Relaxed structures: LuScIn4S8

Biaxial strain was applied to LuScIn4S8 in the (010) plane. Positive strain is tensile. Indices refer to the conventional cell of the ordered crystal (C2/m). The atoms and the rest of the lattice relaxed, so that the only stress is the imposed one.

LuScIn4S8 (C2/m), -1% biaxial strain in the (010) plane, relaxed in r2SCAN:
{"group": "C2/m", "cell": {"a": 13.425, "b": 7.823, "c": 7.717, "beta": 124.95}, "sites": [["In", "4e", 0.25, 0.25, 0], ["In", "4i", 0.1254, 0.5, 0.3777], ["Lu", "2c", 0, 0, 0.5], ["S", "4i", 0.2366, 0, 0.2189], ["S", "4i", 0.2424, 0, 0.7597], ["S", "8j", 0.0071, 0.2308, 0.7621], ["Sc", "2a", 0, 0, 0]]}

LuScIn4S8 (C2/m), -1% biaxial strain in the (010) plane, relaxed in PBEsol:
{"group": "C2/m", "cell": {"a": 13.344, "b": 7.787, "c": 7.624, "beta": 124.82}, "sites": [["In", "4e", 0.25, 0.25, 0], ["In", "4i", 0.1243, 0.5, 0.3766], ["Lu", "2c", 0, 0, 0.5], ["S", "4i", 0.2352, 0, 0.2183], ["S", "4i", 0.2414, 0, 0.7581], ["S", "8j", 0.0071, 0.2303, 0.7627], ["Sc", "2a", 0, 0, 0]]}

LuScIn4S8 (C2/m), -1% biaxial strain in the (010) plane, relaxed in r2SCAN+SOC:
{"group": "C2/m", "cell": {"a": 13.426, "b": 7.819, "c": 7.715, "beta": 124.96}, "sites": [["In", "4e", 0.25, 0.25, 0], ["In", "4i", 0.1254, 0.5, 0.3777], ["Lu", "2c", 0, 0, 0.5], ["S", "4i", 0.2365, 0, 0.2189], ["S", "4i", 0.2423, 0, 0.7594], ["S", "8j", 0.007, 0.2308, 0.7619], ["Sc", "2a", 0, 0, 0]]}

LuScIn4S8 (C2/m), -1% biaxial strain in the (010) plane, relaxed in HSE06:
{"group": "C2/m", "cell": {"a": 13.426, "b": 7.806, "c": 7.762, "beta": 125.07}, "sites": [["In", "4e", 0.25, 0.25, 0], ["In", "4i", 0.1275, 0, 0.3794], ["Lu", "2d", 0, 0.5, 0.5], ["S", "4i", 0.2368, 0.5, 0.2171], ["S", "4i", 0.2432, 0.5, 0.7637], ["S", "8j", 0.0071, 0.2692, 0.7632], ["Sc", "2b", 0, 0.5, 0]]}

LuScIn4S8 (C2/m), -1% biaxial strain in the (010) plane, relaxed in HISS:
{"group": "C2/m", "cell": {"a": 13.351, "b": 7.749, "c": 7.727, "beta": 125.13}, "sites": [["In", "4e", 0.25, 0.25, 0], ["In", "4i", 0.1283, 0, 0.3799], ["Lu", "2d", 0, 0.5, 0.5], ["S", "4i", 0.2377, 0.5, 0.2186], ["S", "4i", 0.2438, 0.5, 0.7641], ["S", "8j", 0.007, 0.2675, 0.7629], ["Sc", "2b", 0, 0.5, 0]]}

LuScIn4S8 (C2/m), -2% biaxial strain in the (010) plane, relaxed in r2SCAN:
{"group": "C2/m", "cell": {"a": 13.289, "b": 7.922, "c": 7.639, "beta": 124.95}, "sites": [["In", "4e", 0.25, 0.25, 0], ["In", "4i", 0.1216, 0, 0.3742], ["Lu", "2d", 0, 0.5, 0.5], ["S", "4i", 0.2384, 0.5, 0.2201], ["S", "4i", 0.2443, 0.5, 0.7623], ["S", "8j", 0.0062, 0.2711, 0.7613], ["Sc", "2b", 0, 0.5, 0]]}

LuScIn4S8 (C2/m), -2% biaxial strain in the (010) plane, relaxed in PBEsol:
{"group": "C2/m", "cell": {"a": 13.209, "b": 7.887, "c": 7.547, "beta": 124.82}, "sites": [["In", "4e", 0.25, 0.25, 0], ["In", "4i", 0.1207, 0, 0.3731], ["Lu", "2d", 0, 0.5, 0.5], ["S", "4i", 0.237, 0.5, 0.2193], ["S", "4i", 0.2435, 0.5, 0.761], ["S", "8j", 0.0061, 0.2715, 0.7616], ["Sc", "2b", 0, 0.5, 0]]}

LuScIn4S8 (C2/m), -2% biaxial strain in the (010) plane, relaxed in r2SCAN+SOC:
{"group": "C2/m", "cell": {"a": 13.29, "b": 7.92, "c": 7.637, "beta": 124.96}, "sites": [["In", "4e", 0.25, 0.25, 0], ["In", "4i", 0.1214, 0, 0.3739], ["Lu", "2d", 0, 0.5, 0.5], ["S", "4i", 0.2385, 0.5, 0.2203], ["S", "4i", 0.2443, 0.5, 0.7621], ["S", "8j", 0.0062, 0.2712, 0.7611], ["Sc", "2b", 0, 0.5, 0]]}

LuScIn4S8 (C2/m), -2% biaxial strain in the (010) plane, relaxed in HSE06:
{"group": "C2/m", "cell": {"a": 13.29, "b": 7.901, "c": 7.684, "beta": 125.07}, "sites": [["In", "4e", 0.25, 0.25, 0], ["In", "4i", 0.124, 0, 0.3762], ["Lu", "2d", 0, 0.5, 0.5], ["S", "4i", 0.2385, 0.5, 0.2184], ["S", "4i", 0.2451, 0.5, 0.766], ["S", "8j", 0.0064, 0.2708, 0.7624], ["Sc", "2b", 0, 0.5, 0]]}

LuScIn4S8 (C2/m), -2% biaxial strain in the (010) plane, relaxed in HISS:
{"group": "C2/m", "cell": {"a": 13.216, "b": 7.842, "c": 7.649, "beta": 125.13}, "sites": [["In", "4e", 0.25, 0.25, 0], ["In", "4i", 0.1248, 0, 0.3767], ["Lu", "2d", 0, 0.5, 0.5], ["S", "4i", 0.2394, 0.5, 0.2198], ["S", "4i", 0.2456, 0.5, 0.7662], ["S", "8j", 0.0063, 0.2691, 0.7621], ["Sc", "2b", 0, 0.5, 0]]}

LuScIn4S8 (C2/m), -3% biaxial strain in the (010) plane, relaxed in r2SCAN:
{"group": "C2/m", "cell": {"a": 13.153, "b": 8.032, "c": 7.561, "beta": 124.95}, "sites": [["In", "4e", 0.25, 0.25, 0], ["In", "4i", 0.1167, 0, 0.3696], ["Lu", "2d", 0, 0.5, 0.5], ["S", "4i", 0.2405, 0.5, 0.2215], ["S", "4i", 0.2467, 0.5, 0.7654], ["S", "8j", 0.0053, 0.2735, 0.7603], ["Sc", "2b", 0, 0.5, 0]]}

LuScIn4S8 (C2/m), -3% biaxial strain in the (010) plane, relaxed in PBEsol:
{"group": "C2/m", "cell": {"a": 13.075, "b": 7.998, "c": 7.47, "beta": 124.82}, "sites": [["In", "4e", 0.25, 0.25, 0], ["In", "4i", 0.1158, 0, 0.3687], ["Lu", "2d", 0, 0.5, 0.5], ["S", "4i", 0.2391, 0.5, 0.2205], ["S", "4i", 0.2459, 0.5, 0.7643], ["S", "8j", 0.005, 0.2738, 0.7605], ["Sc", "2b", 0, 0.5, 0]]}

LuScIn4S8 (C2/m), -3% biaxial strain in the (010) plane, relaxed in r2SCAN+SOC:
{"group": "C2/m", "cell": {"a": 13.155, "b": 8.032, "c": 7.559, "beta": 124.96}, "sites": [["In", "4e", 0.25, 0.25, 0], ["In", "4i", 0.1164, 0, 0.3692], ["Lu", "2d", 0, 0.5, 0.5], ["S", "4i", 0.2407, 0.5, 0.2217], ["S", "4i", 0.2467, 0.5, 0.7652], ["S", "8j", 0.0053, 0.2737, 0.7602], ["Sc", "2b", 0, 0.5, 0]]}

LuScIn4S8 (C2/m), -3% biaxial strain in the (010) plane, relaxed in HSE06:
{"group": "C2/m", "cell": {"a": 13.155, "b": 8.01, "c": 7.605, "beta": 125.07}, "sites": [["In", "4e", 0.25, 0.25, 0], ["In", "4i", 0.1195, 0, 0.3719], ["Lu", "2d", 0, 0.5, 0.5], ["S", "4i", 0.2404, 0.5, 0.2195], ["S", "4i", 0.2473, 0.5, 0.7689], ["S", "8j", 0.0055, 0.273, 0.7615], ["Sc", "2b", 0, 0.5, 0]]}

LuScIn4S8 (C2/m), -3% biaxial strain in the (010) plane, relaxed in HISS:
{"group": "C2/m", "cell": {"a": 13.082, "b": 7.944, "c": 7.571, "beta": 125.13}, "sites": [["In", "4e", 0.25, 0.25, 0], ["In", "4i", 0.1206, 0, 0.3726], ["Lu", "2d", 0, 0.5, 0.5], ["S", "4i", 0.2414, 0.5, 0.2213], ["S", "4i", 0.2477, 0.5, 0.7687], ["S", "8j", 0.0055, 0.271, 0.7612], ["Sc", "2b", 0, 0.5, 0]]}

LuScIn4S8 (C2/m), -3% biaxial strain in the (010) plane, other dimensions held, relaxed in r2SCAN:
{"group": "C2/m", "cell": {"a": 13.153, "b": 7.732, "c": 7.561, "beta": 124.95}, "sites": [["In", "4e", 0.25, 0.25, 0], ["In", "4i", 0.1234, 0, 0.3766], ["Lu", "2d", 0, 0.5, 0.5], ["S", "4i", 0.2377, 0.5, 0.2215], ["S", "4i", 0.2439, 0.5, 0.7592], ["S", "8j", 0.0061, 0.2683, 0.7612], ["Sc", "2b", 0, 0.5, 0]]}

LuScIn4S8 (C2/m), -3% biaxial strain in the (010) plane, other dimensions held, relaxed in PBEsol:
{"group": "C2/m", "cell": {"a": 13.075, "b": 7.694, "c": 7.47, "beta": 124.82}, "sites": [["In", "4e", 0.25, 0.25, 0], ["In", "4i", 0.1222, 0.5, 0.3755], ["Lu", "2c", 0, 0, 0.5], ["S", "4i", 0.2361, 0, 0.2207], ["S", "4i", 0.2429, 0, 0.7575], ["S", "8j", 0.0062, 0.2313, 0.762], ["Sc", "2a", 0, 0, 0]]}

LuScIn4S8 (C2/m), -3% biaxial strain in the (010) plane, other dimensions held, relaxed in r2SCAN+SOC:
{"group": "C2/m", "cell": {"a": 13.155, "b": 7.727, "c": 7.559, "beta": 124.96}, "sites": [["In", "4e", 0.25, 0.25, 0], ["In", "4i", 0.1233, 0, 0.3764], ["Lu", "2d", 0, 0.5, 0.5], ["S", "4i", 0.2377, 0.5, 0.2217], ["S", "4i", 0.2437, 0.5, 0.7588], ["S", "8j", 0.0061, 0.2682, 0.7611], ["Sc", "2b", 0, 0.5, 0]]}

LuScIn4S8 (C2/m), -3% biaxial strain in the (010) plane, other dimensions held, relaxed in HSE06:
{"group": "C2/m", "cell": {"a": 13.155, "b": 7.719, "c": 7.605, "beta": 125.07}, "sites": [["In", "4e", 0.25, 0.25, 0], ["In", "4i", 0.1256, 0, 0.3783], ["Lu", "2d", 0, 0.5, 0.5], ["S", "4i", 0.238, 0.5, 0.2201], ["S", "4i", 0.2447, 0.5, 0.7632], ["S", "8j", 0.006, 0.2682, 0.7621], ["Sc", "2b", 0, 0.5, 0]]}

LuScIn4S8 (C2/m), -3% biaxial strain in the (010) plane, other dimensions held, relaxed in HISS:
{"group": "C2/m", "cell": {"a": 13.082, "b": 7.661, "c": 7.571, "beta": 125.13}, "sites": [["In", "4e", 0.25, 0.25, 0], ["In", "4i", 0.1264, 0, 0.3789], ["Lu", "2d", 0, 0.5, 0.5], ["S", "4i", 0.2388, 0.5, 0.2214], ["S", "4i", 0.2452, 0.5, 0.7633], ["S", "8j", 0.0059, 0.2665, 0.7618], ["Sc", "2b", 0, 0.5, 0]]}
